Computed properties of Sn4SSeTe2 (Cmmm)

This crystal was derived from Ge4SSeTe2 (Cmmm; itself made from GeSe by substitution) by replacing Ge by Sn.

Structure relaxed by r2SCAN in the program VASP. Relaxed separately: PBEsol (GPAW), the machine-learned potential PET-OMAD-S and revTPSS (VASP).

Computing times, on virtual CPUs of a shared Intel Xeon server
Method | k-points | One run
r2SCAN (VASP) | 6×6×10 | not given
r2SCAN (GPAW) | 6×6×10 | 5.1 min on 8 CPUs
PBEsol (GPAW) | 6×6×10 | 3.4 min on 4 CPUs
r2SCAN-L (VASP) | 6×6×10 | not given
revTPSS (VASP) | 6×6×10 | not given
PET-OMAD-S | n/a | under 1 s on 1 CPU
One run is the wall time to compute the 8-atom cell from scratch, at fixed geometry with those k-points, plus any analysis of its bands, orbitals and charges, which differs between methods.

A machine-learned potential finds that this structure, once disturbed, distorts and gains at least 32 meV per atom. The formation energy's elemental references include the S8 molecule.

data_Sn4SSeTe2
_symmetry_space_group_name_H-M 'Cmmm'
_symmetry_Int_Tables_number 65
_cell_length_a 8.717
_cell_length_b 12.351
_cell_length_c 4.363
_cell_angle_alpha 90
_cell_angle_beta 90
_cell_angle_gamma 90
loop_
_atom_site_label
_atom_site_fract_x
_atom_site_fract_y
_atom_site_fract_z
S1 0 0.5 0
Sn1 0 0.2627 0
Sn2 0.2489 0 0.5
Se1 0 0 0
Te1 0.25 0.25 0.5

Method | Formation energy (eV/atom) | Volume per atom (Å³) | Bulk modulus (GPa)
r2SCAN | −0.271 | 29.35 | n/a
PBEsol | −0.306 | 28.11 | n/a
PET-OMAD-S | −0.317 | 28.27 | 49
revTPSS | −0.341 | 28.79 | n/a

It has no band gap in r2SCAN.

At 0 K, PET-OMAD-S finds it unstable, with imaginary vibration at the zone centre (down to 82i cm⁻¹).